Relaxed structures: AlP

The crystal structure of AlP was changed from zinc blende to rocksalt, P42/mnm or WC type. The composition was held, and the atoms and the lattice relaxed within each structure's symmetry.

AlP (F-43m), relaxed in r2SCAN-L (VASP):
{"group": "F-43m", "cell": {"a": 5.455}, "sites": [["Al", "4a", 0, 0, 0], ["P", "4c", 0.25, 0.25, 0.25]]}

AlP (F-43m), relaxed in BLYP (SIESTA):
{"group": "F-43m", "cell": {"a": 5.601}, "sites": [["Al", "4a", 0, 0, 0], ["P", "4c", 0.25, 0.25, 0.25]]}

AlP (Fm-3m), relaxed in r2SCAN-L (VASP):
{"group": "Fm-3m", "cell": {"a": 5.034}, "sites": [["Al", "4a", 0, 0, 0], ["P", "4b", 0, 0, 0.5]]}

AlP (Fm-3m), relaxed in r2SCAN+D3(BJ) (GPAW):
{"group": "Fm-3m", "cell": {"a": 5.025}, "sites": [["Al", "4a", 0, 0, 0], ["P", "4b", 0, 0, 0.5]]}

AlP (P42/mnm), relaxed in r2SCAN-L (VASP):
{"group": "P4_2/mnm", "cell": {"a": 6.615, "c": 3.881}, "sites": [["Al", "4f", 0.1717, 0.1717, 0], ["P", "4g", 0.1874, 0.8126, 0]]}

AlP (P42/mnm), relaxed in r2SCAN+D3(BJ) (GPAW):
{"group": "P4_2/mnm", "cell": {"a": 6.614, "c": 3.889}, "sites": [["Al", "4f", 0.1721, 0.1721, 0], ["P", "4g", 0.1875, 0.8125, 0]]}

AlP (P42/mnm), relaxed in BLYP (SIESTA):
{"group": "P4_2/mnm", "cell": {"a": 6.815, "c": 3.97}, "sites": [["Al", "4f", 0.1736, 0.1736, 0], ["P", "4g", 0.1849, 0.8151, 0]]}

AlP (P-6m2), unstable to distortion according to a learned potential, relaxed in r2SCAN-L (VASP):
{"group": "P-6m2", "cell": {"a": 3.551, "c": 3.035}, "sites": [["Al", "1a", 0, 0, 0], ["P", "1d", "1/3", "2/3", 0.5]]}

AlP (P-6m2), unstable to distortion according to a learned potential, relaxed in BLYP (SIESTA):
{"group": "P-6m2", "cell": {"a": 3.676, "c": 3.122}, "sites": [["Al", "1a", 0, 0, 0], ["P", "1d", "1/3", "2/3", 0.5]]}
